Crystal record: GaBiO (R-3m)

This crystal was built from FeBiO (R-3m) by replacing Fe by Ga.

Method
We optimised the atoms and lattice with plane-wave r2SCAN in VASP, keeping the symmetry. For comparison we relaxed it with PBEsol (VASP).

Computing times, on virtual CPUs of a shared Intel Xeon server
Method | k-points | One run
r2SCAN (VASP) | 11×11×11 | 2.4 min on 12 CPUs
PBEsol (VASP) | 11×11×11 | 1.9 min on 2 CPUs
HSE06 (VASP) | 6×6×6 | 32 min on 16 CPUs
One run is the wall time to compute the 6-atom cell from scratch, at fixed geometry with those k-points, plus any analysis of its bands, orbitals and charges, which differs between methods.

A machine-learned potential finds that this structure, once disturbed, distorts and gains at least 159 meV per atom. The density of states is a broadened average over interpolated bands, and can be 20% or more from the value at the Fermi level itself.

Structure
The crystal is trigonal, R-3m (No. 166, hexagonal axes), with a = 3.366 Å, c = 33.643 Å. Its sites are O 6c (0, 0, 0.3579); Ga 6c (0, 0, 0.2938); Bi 6c (0, 0, 0.1157).

Properties
Property | r2SCAN | PBEsol
Formation energy (eV/atom) | −0.799 | −0.813
Volume per atom (Å³) | 18.34 | 17.94
Density of states at E_F (states/eV per atom) | 0.33 | 0.28

It has no band gap in r2SCAN. The machine-learned potential SevenNet-0 has no result, as it relaxes the crystal to another structure.